HfTiInN (P-3m1)

The starting structure is a calculated one, made by putting other elements into a structure from the Materials Project or the Crystallography Open Database and relaxing it with the learned potential PET-OMat.

The geometry is from r2SCAN (our DFT code, 500 eV cutoff) under symmetry constraints. Values from the hybrid HSE06 (our DFT code) and PBEsol (our DFT code) follow a separate relaxation.

Computing times, on virtual CPUs of a shared AMD EPYC server
Method | k-points | One run
r2SCAN (our DFT code) | 14×14×3 | 65 s on 1 CPU
PBEsol (our DFT code) | 14×14×3 | 44 s on 1 CPU
mBEEF (VASP) | 14×14×3 | not given
r2SCAN+D3(BJ)-ATM (our DFT code) | 14×14×3 | 40 s on 1 CPU
HSE06 (our DFT code) | 11×11×3 | 27 s on 8 CPUs
PBEsol+DMFT (w2dynamics) | 14×14×4 | not given
One run is the wall time to compute the 8-atom cell from scratch, at fixed geometry with those k-points, plus any analysis of its bands, orbitals and charges, which differs between methods. DMFT's k-points and times are for primitive cells, which can have fewer atoms, and one run covers its bands and all the iterations of its loop.

The resistivity is only the part that phonons cause in a perfect, ordered crystal, by the Boltzmann equation with harmonic phonons and no thermal expansion. In tests, half of 74 compounds measured 1.1 to 2 times r2SCAN's value, or 1.2 to 2.1 times PBEsol's, in part from their defects. A quarter measured more, carbides often several times as much, and a few about a third less than was computed. Spin-orbit coupling is left out, and can matter with Hf: in tests with Ta, W, Re, Ir and Pt, leaving it out put the resistivity 4 to 36% low. The mean over directions is the inverse of the mean conductivity, and is near a polycrystal's value. HSE06 tends to make a metal's bands too wide and its moments too large, so a GGA is often nearer to measurement.

Property | r2SCAN | HSE06 | PBEsol
Formation energy (eV/atom) | −1.161 | −1.104 | −1.164
Volume per atom (Å³) | 15.58 | 15.53 | 15.27
Resistivity from phonons at 300 K (mean over directions), in μΩ cm | 35.6 | n/a | 31.8
Bulk modulus (GPa) | n/a | n/a | 152

It has no band gap in r2SCAN, and the states at the Fermi level are mainly Ti d and Hf d. It has none in HSE06 either. Dynamical mean-field theory (PBEsol+DMFT in w2dynamics; U = 4.6 eV and J = 0.57 eV on Ti d; a static U of 6 eV on N p) describes the paramagnet at 600 K. Such results depend on U and J, and some true Mott insulators stay metals. The paramagnet is a Fermi liquid. It has a mass enhancement of 1.2 and no large unscreened d moment.

At 0 K, r2SCAN finds no imaginary vibration in a supercell of 400 atoms.

The crystal is trigonal (P-3m1). Its primitive cell in fractional coordinates:
a, b, c = 3.163, 3.163, 14.388 Å; α, β, γ = 90°, 90°, 120°
N 0 0 0
N 0 0 0.5
Ti 0.3333 0.6667 0.4262
Ti 0.6667 0.3333 0.5738
In 0.3333 0.6667 0.7377
In 0.6667 0.3333 0.2623
Hf 0.3333 0.6667 0.089
Hf 0.6667 0.3333 0.911